Tetragonal KAcPb2Se4 from first principles

This crystal was modelled from NaAcPb2S4 (I4/mmm) by replacing S by Se, then replacing Na by K.

Method
r2SCAN: meta-GGA DFT (our DFT code), gave the structure
HSE06: hybrid DFT (VASP), at the r2SCAN geometry
PBEsol: plane-wave DFT (our DFT code), relaxed for itself
r2SCAN+SOC: meta-GGA DFT (our DFT code), relaxed for itself

Computing times, on virtual CPUs of a shared AMD EPYC server
Method | k-points | One run
r2SCAN (our DFT code) | 6×6×6 | 1.8 min on 1 CPU
PBEsol (our DFT code) | 6×6×6 | 82 s on 1 CPU
r2SCAN+SOC (our DFT code) | 6×6×6 | 80 s on 4 CPUs
TASK (VASP) | 6×6×6 | not given
HSE06 (VASP) | 3×3×3 | not given
HISS+SOC (our DFT code) | 3×3×3 | 10 min on 8 CPUs
One run is the wall time to compute the 8-atom cell from scratch, at fixed geometry with those k-points, plus any analysis of its bands, orbitals and charges, which differs between methods.

Structure
The crystal is tetragonal (I4/mmm). Its primitive cell in POSCAR format:
KAcPb2Se4
1.0
-3.1422 3.1422 6.3253
3.1422 -3.1422 6.3253
3.1422 3.1422 -6.3253
K Se Pb Ac
1 4 2 1
Direct
0 0 0
0.5 0 0.5
0 0.5 0.5
0.2568 0.2568 0
0.7432 0.7432 0
0.75 0.25 0.5
0.25 0.75 0.5
0.5 0.5 0

K has 6 Se at 3.14 to 3.25 Å; Ac has 6 Se at 3.08 to 3.14 Å; Pb has 6 Se at 3.14 to 3.16 Å.

Properties
Property | r2SCAN | HSE06 | PBEsol | r2SCAN+SOC
Band gap (eV) | 1.36 | 1.53 | 0.94 | 0.60
Formation energy (eV/atom) | −1.365 | n/a | −1.133 | −1.305
Volume per atom (Å³) | 31.23 | n/a | 30.08 | 31.16
Bulk modulus (GPa) | n/a | n/a | 47 | n/a
Harmonic-mean electron mass (m_e) | 0.179 | n/a | 0.150 | n/a
Harmonic-mean hole mass (m_e) | 0.20 | n/a | 0.16 | n/a

In r2SCAN the gap is direct; the valence edge is mainly Se p and Pb s; the conduction edge is mainly Pb p. TASK in the program VASP disagrees on the band gap, giving 2.06 eV.

Stability
At 0 K, r2SCAN finds it unstable, with imaginary vibration at the zone centre (down to 53i cm⁻¹).